Computed properties of Zn3Cd2S4Te (Imm2)

Zn3Cd2S4Te was derived from Zn5S4Te (I-4m2; itself made from Zn5S4Se by substitution) by replacing 40% of the Zn by Cd in an ordered pattern.

PBEsol: plane-wave DFT, gave the structure
PET-OMat-S: machine-learned potential, relaxed for itself

Computing times, on virtual CPUs of a shared Intel Xeon (Granite Rapids) server
Method | k-points | One run
PBEsol | 8×8×8 | 4 min on 2 CPUs
PET-OMat-S | n/a | under 1 s on 1 CPU
One run is the wall time to compute the 10-atom cell from scratch, at fixed geometry with those k-points, plus any analysis of its bands, orbitals and charges, which differs between methods.

Spin-orbit coupling is left out of the properties listed below, though the crystal holds Te. The formation energy's elemental references include the S8 molecule.

The crystal is orthorhombic, Imm2 (No. 44), with a = 3.989 Å, b = 4.027 Å, c = 28.513 Å. Its sites are S 2b (1/2, 0, 0.3542), 2b (0, 1/2, 0.4609), 2b (0, 1/2, 0.0476), 2b (1/2, 0, 0.1344); Cd 2a (0, 0, 0.6873), 2a (0, 0, 0.9072); Zn 2a (0, 0, 0.3101), 2a (0, 0, 0.5038), 2a (0, 0, 0.0907); Te 2b (0, 1/2, 0.2538).

At 0 K, PET-OMat-S finds no imaginary vibration at the zone centre. Its PBEsol energy of mixing from Zn5S4Te and Cd5S4Te in the I-4m2 structure is +13 meV/atom.

Property | PBEsol | PET-OMat-S
Band gap (eV) | 0.38 | n/a
Formation energy (eV/atom) | −0.640 | −0.651
Volume per atom (Å³) | 22.90 | 24.20
Bulk modulus (GPa) | n/a | 56
Harmonic-mean electron mass (m_e) | 0.114 | n/a
Harmonic-mean hole mass (m_e) | 0.49 | n/a

In PBEsol the gap is indirect; the valence edge is mainly Te p; the conduction edge is mainly Zn s, Cd s and S s. The force field Stillinger-Weber disagrees on the bulk modulus, giving 76 GPa.